Relaxed structures: CoAg2Al

In CoAg2Al at 10 GPa, every Ag atom was replaced by Cu or Pt. Each began in the structure of CoAg2Al, and the atoms and the lattice relaxed at 10 GPa within its symmetry.

CoCu2Al (P3m1), at 10 GPa, spin-polarized, relaxed in PBEsol (GPAW):
{"group": "P3m1", "cell": {"a": 2.564, "c": 7.864}, "sites": [["Al", "1a", 0, 0, 0.7419], ["Co", "1b", "1/3", "2/3", 0.5044], ["Cu", "1b", "1/3", "2/3", 0.9995], ["Cu", "1c", "2/3", "1/3", 0.2542]]}

CoPt2Al (P3m1), at 10 GPa, spin-polarized, relaxed in PBEsol (GPAW):
{"group": "P3m1", "cell": {"a": 2.713, "c": 8.259}, "sites": [["Al", "1a", 0, 0, 0.7367], ["Co", "1b", "1/3", "2/3", 0.5158], ["Pt", "1b", "1/3", "2/3", 0.979], ["Pt", "1c", "2/3", "1/3", 0.2685]]}
